Relaxed structures: Ru2Ir4CoCu

In Ru2Ir4CoCu, every Ir atom was replaced by Ni, Rh or Pt. Each began in the structure of Ru2Ir4CoCu, and the atoms and the lattice relaxed within its symmetry.

Ru2Ir4CoCu (C222), spin-polarized, relaxed in PBEsol:
{"group": "C222", "cell": {"a": 5.264, "b": 7.563, "c": 5.272}, "sites": [["Co", "2c", 0, 0.5, 0.5], ["Cu", "2a", 0, 0, 0], ["Ir", "2b", 0, 0.5, 0], ["Ir", "2d", 0, 0, 0.5], ["Ir", "4k", 0.25, 0.25, 0.7496], ["Ru", "4k", 0.25, 0.25, 0.2533]]}

Ru2Ir4CoCu (C222), spin-polarized, relaxed in HSE06 (doubtful):
{"group": "C222", "cell": {"a": 5.301, "b": 7.63, "c": 5.315}, "sites": [["Co", "2c", 0, 0.5, 0.5], ["Cu", "2a", 0, 0, 0], ["Ir", "2b", 0, 0.5, 0], ["Ir", "2d", 0, 0, 0.5], ["Ir", "4k", 0.25, 0.25, 0.7489], ["Ru", "4k", 0.25, 0.25, 0.251]]}

Ru2Ni4CoCu (C222), relaxed in HSE06:
{"group": "C222", "cell": {"a": 4.977, "b": 7.18, "c": 5.035}, "sites": [["Co", "2c", 0, 0.5, 0.5], ["Cu", "2a", 0, 0, 0], ["Ni", "2b", 0, 0.5, 0], ["Ni", "2d", 0, 0, 0.5], ["Ni", "4k", 0.25, 0.25, 0.7651], ["Ru", "4k", 0.25, 0.25, 0.2728]]}

Ru2Rh4CoCu (C222), spin-polarized, relaxed in HSE06 (doubtful):
{"group": "C222", "cell": {"a": 5.274, "b": 7.639, "c": 5.297}, "sites": [["Co", "2c", 0, 0.5, 0.5], ["Cu", "2a", 0, 0, 0], ["Rh", "2b", 0, 0.5, 0], ["Rh", "2d", 0, 0, 0.5], ["Rh", "4k", 0.25, 0.25, 0.7489], ["Ru", "4k", 0.25, 0.25, 0.2514]]}

Ru2Pt4CoCu (C222), spin-polarized, relaxed in HSE06 (doubtful):
{"group": "C222", "cell": {"a": 5.434, "b": 7.809, "c": 5.439}, "sites": [["Co", "2c", 0, 0.5, 0.5], ["Cu", "2a", 0, 0, 0], ["Pt", "2b", 0, 0.5, 0], ["Pt", "2d", 0, 0, 0.5], ["Pt", "4k", 0.25, 0.25, 0.7464], ["Ru", "4k", 0.25, 0.25, 0.2474]]}

Ru2Ni4CoCu (C222), held on the lattice of Ru2Ir4CoCu, spin-polarized, relaxed in PBEsol:
{"group": "C222", "cell": {"a": 5.264, "b": 7.563, "c": 5.272}, "sites": [["Co", "2c", 0, 0.5, 0.5], ["Cu", "2a", 0, 0, 0], ["Ni", "2b", 0, 0.5, 0], ["Ni", "2d", 0, 0, 0.5], ["Ni", "4k", 0.25, 0.25, 0.7542], ["Ru", "4k", 0.25, 0.25, 0.2619]]}

Ru2Ni4CoCu (C222), held on the lattice of Ru2Ir4CoCu, spin-polarized, relaxed in HSE06 (doubtful):
{"group": "C222", "cell": {"a": 5.301, "b": 7.63, "c": 5.315}, "sites": [["Co", "2c", 0, 0.5, 0.5], ["Cu", "2a", 0, 0, 0], ["Ni", "2b", 0, 0.5, 0], ["Ni", "2d", 0, 0, 0.5], ["Ni", "4k", 0.25, 0.25, 0.7688], ["Ru", "4k", 0.25, 0.25, 0.2781]]}
